Relaxed structures: SrSe3

In SrSe3, a fraction x of the Se atoms was replaced by S. Every composition used one cell of 8 atoms with 6 of these sites, and the atoms and the lattice relaxed.

SrSe3 (Pc), relaxed in r2SCAN:
{"group": "Pc", "cell": {"a": 5.363, "b": 7.415, "c": 7.513, "beta": 128.9}, "sites": [["Se", "2a", 0.0087, 0.2095, 0.5368], ["Se", "2a", 0.4063, 0.1033, 0.5127], ["Se", "2a", 0.7052, 0.4036, 0.2137], ["Sr", "2a", 0.0242, 0.2424, 0.0023]]}

Sr2Se5S (P1), relaxed in PBEsol:
8
Lattice="5.1266 0.0346 0.2044 0.0495 7.2858 -0.0351 -4.6385 -0.0592 5.5921" pbc="T T T"
Se 2.157 6.537 0.151
Se 4.948 5.84 0.413
Se 2.629 2.923 1.422
Sr -2.201 5.537 2.808
Se -0.273 0.749 2.88
S -2.416 1.468 2.957
Se 0.314 4.307 4.12
Sr -4.477 1.688 5.525

Sr2Se3S3 (P1), relaxed in PBEsol:
8
Lattice="5.0344 0.0043 0.0326 0.0043 7.2154 0.0605 -4.7359 0.0438 5.5698" pbc="T T T"
S 2.032 6.479 0.151
Se -0.085 5.694 0.269
Se 2.49 3.004 1.201
S -0.328 0.727 2.815
Sr -2.296 5.518 2.912
Se -2.447 1.495 3.002
S 0.184 4.371 4.106
Sr 0.303 1.743 5.558

Sr2SeS5 (P1), relaxed in PBEsol:
8
Lattice="5.0276 0.06 0.112 0.0841 6.997 -0.0551 -4.643 -0.0988 5.4345" pbc="T T T"
S 2.05 6.277 0.11
Se -0.085 5.526 0.167
S 2.59 2.779 1.311
Sr -2.204 5.269 2.729
S -0.374 0.69 2.766
S -2.311 1.458 2.852
S 0.278 4.156 3.913
Sr -4.493 1.621 5.378

SrS3 (Pc), relaxed in PBEsol:
{"group": "Pc", "cell": {"a": 5.027, "b": 6.932, "c": 6.985, "beta": 128.12}, "sites": [["S", "2a", 0.0123, 0.2143, 0.5295], ["S", "2a", 0.3898, 0.1119, 0.5145], ["S", "2a", 0.7179, 0.393, 0.2257], ["Sr", "2a", 0.0244, 0.2403, 0.9957]]}
